Crystal record: Ta2GeSi3 (P4/nmm)

Ta2GeSi3 was derived from W2GeSi3 (P4/nmm; itself made from WSi2 by substitution) by replacing W by Ta.

Method
Structure relaxed by r2SCAN in our DFT code. Relaxed separately: PBEsol (our DFT code).

Computing times, on virtual CPUs of a shared AMD EPYC server
Method | k-points | One run
r2SCAN (our DFT code) | 7×7×4 | 49 s on 1 CPU
PBEsol (our DFT code) | 7×7×4 | 27 s on 1 CPU
r2SCAN+D3(BJ)-ATM+SOC (our DFT code) | 7×7×4 | 1.7 min on 1 CPU
TM (VASP) | 7×7×4 | not given
HSE06 (our DFT code) | 7×7×4 | 48 s on 6 CPUs
HISS (our DFT code) | 7×7×4 | 44 s on 6 CPUs
One run is the wall time to compute the 12-atom cell from scratch, at fixed geometry with those k-points, plus any analysis of its bands, orbitals and charges, which differs between methods.

The resistivity is only the part that phonons cause in a perfect, ordered crystal, by the Boltzmann equation with harmonic phonons and no thermal expansion. In tests, half of 74 compounds measured 1.1 to 2 times r2SCAN's value, or 1.2 to 2.1 times PBEsol's, in part from their defects. A quarter measured more, carbides often several times as much, and a few about a third less than was computed. Spin-orbit coupling is left out, and can matter with Ta: in tests with Ta, W, Re, Ir and Pt, leaving it out put the resistivity 4 to 36% low. The mean over directions is the inverse of the mean conductivity, and is near a polycrystal's value.

Structure
The crystal is tetragonal (P4/nmm). Its primitive cell in extended XYZ format, in Å:
12
Lattice="4.6587 0 0 0 4.6587 0 0 0 8.2328" pbc="T T T"
Si 2.329 2.329 2.762
Si 2.329 2.329 5.471
Si 2.329 0 1.399
Si 0 2.329 6.834
Si 0 0 2.762
Si 0 0 5.471
Ge 2.329 0 6.839
Ge 0 2.329 1.394
Ta 2.329 2.329 0
Ta 2.329 0 4.098
Ta 0 2.329 4.135
Ta 0 0 0

Properties
Property | Method and value
Formation energy (eV/atom) | r2SCAN gives −0.304, PBEsol gives −0.439
Volume per atom (Å³) | r2SCAN gives 14.89, PBEsol gives 14.75
Resistivity from phonons at 300 K (mean over directions), in μΩ cm | r2SCAN gives 10.5, PBEsol gives 10.3
Bulk modulus (GPa) | PBEsol gives 186

It has no band gap in r2SCAN, and the states at the Fermi level are mainly Ta d. It has none in HSE06 or HISS either.

Stability
At 0 K, r2SCAN finds no imaginary vibration in a supercell of 216 atoms.